Tetragonal Cs2TeI4Cl2 from first principles

This crystal was modelled from Cs2TeI6 (Fm-3m) by replacing 33.3% of the I by Cl in an ordered pattern.

How was it computed?
r2SCAN: meta-GGA DFT (VASP), gave the structure
HSE06@PBE: hybrid DFT (GPAW), at the r2SCAN geometry
PBEsol: plane-wave DFT (VASP), relaxed for itself

Computing times, on virtual CPUs of a shared Intel Xeon server
Method | k-points | One run
r2SCAN (VASP) | 4×4×4 | not given
PBEsol (VASP) | 4×4×4 | not given
HSE06@PBE (GPAW) | 2×2×2 | 74 s on 2 CPUs
One run is the wall time to compute the 9-atom cell from scratch, at fixed geometry with those k-points, plus any analysis of its bands, orbitals and charges, which differs between methods.

A machine-learned potential finds that this structure, once disturbed, distorts and gains at least 6 meV per atom. Spin-orbit coupling is left out of the properties listed below, though the crystal holds I and Te. The formation energy's elemental references include the I2 molecule.

Where are the atoms?
data_Cs2TeI4Cl2
_symmetry_space_group_name_H-M 'I4/mmm'
_symmetry_Int_Tables_number 139
_cell_length_a 8.273
_cell_length_b 8.273
_cell_length_c 11.243
_cell_angle_alpha 90
_cell_angle_beta 90
_cell_angle_gamma 90
loop_
_atom_site_label
_atom_site_fract_x
_atom_site_fract_y
_atom_site_fract_z
Te1 0 0 0
Cl1 0 0 0.2274
I1 0.2527 0.2527 0
Cs1 0 0.5 0.25

What is known of its stability?
At 0 K, PBEsol finds a vibration that is very soft or unstable.

What does the calculation predict?
Band gap (eV): r2SCAN gives 1.72, HSE06@PBE gives 2.08, PBEsol gives 1.35
Formation energy (eV/atom): r2SCAN gives −1.231, PBEsol gives −1.137
Volume per atom (Å³): r2SCAN gives 42.75, PBEsol gives 40.21
Harmonic-mean electron mass (m_e): r2SCAN gives 0.407, PBEsol gives 0.330
Harmonic-mean hole mass (m_e): r2SCAN gives 1.03
Mean electronic permittivity: PBEsol gives 4.99

In r2SCAN the gap is indirect; the valence edge is mainly I p; the conduction edge is mainly Te p and I p.